RbTa2O5 (Cmmm)

This crystal was derived from NaV2O5 (Pmmn) by replacing Na by Rb, then replacing V by Ta.

How was it computed?
r2SCAN: meta-GGA DFT (VASP), gave the structure
SevenNet-0: machine-learned potential, relaxed for itself

Computing times, on virtual CPUs of a shared Intel Xeon server
Method | k-points | One run
r2SCAN (VASP) | 8×3×5 | not given
r2SCAN (GPAW) | 8×3×5 | 14 min on 8 CPUs
r2SCAN+rVV10 (VASP) | 8×3×5 | not given
SevenNet-0 | n/a | under 1 s on 1 CPU
One run is the wall time to compute the 16-atom cell from scratch, at fixed geometry with those k-points, plus any analysis of its bands, orbitals and charges, which differs between methods.

The cell's proportions changed by 74% as it relaxed. A machine-learned potential finds that this structure, once disturbed, distorts and gains at least 6 meV per atom. The density of states is a broadened average over interpolated bands, and can be 20% or more from the value at the Fermi level itself. A review of the runs doubts the band gap, as a missing or small moment may come from starting with too little spin, or none.

Where are the atoms?
The crystal is orthorhombic (Cmmm). Its 16-atom cell in extended XYZ format, in Å:
16
Lattice="4.1408 0 0 0 12.5016 0 0 0 3.9341" pbc="T T T"
O 0 6.251 0
O 2.07 0 0
O 2.07 4.14 0
O 2.07 8.362 0
O 0 2.111 0
O 0 10.391 0
O 0 4.248 1.967
O 0 8.254 1.967
O 2.07 2.003 1.967
O 2.07 10.499 1.967
Rb 2.07 6.251 1.967
Rb 0 0 1.967
Ta 0 8.249 0
Ta 2.07 10.503 0
Ta 0 4.252 0
Ta 2.07 1.998 0

What does the calculation predict?
Method | Formation energy (eV/atom) | Volume per atom (Å³) | Bulk modulus (GPa) | Density of states within 0.4 eV of E_F (states/eV per atom)
r2SCAN | −2.845 | 12.73 | n/a | 0.17
SevenNet-0 | n/a | 13.15 | 164 | n/a

It has no band gap in r2SCAN, and the states at the Fermi level are mainly Ta d.

What is known of its stability?
At 0 K, SevenNet-0 finds it unstable, with imaginary vibration at the zone centre (down to 48i cm⁻¹).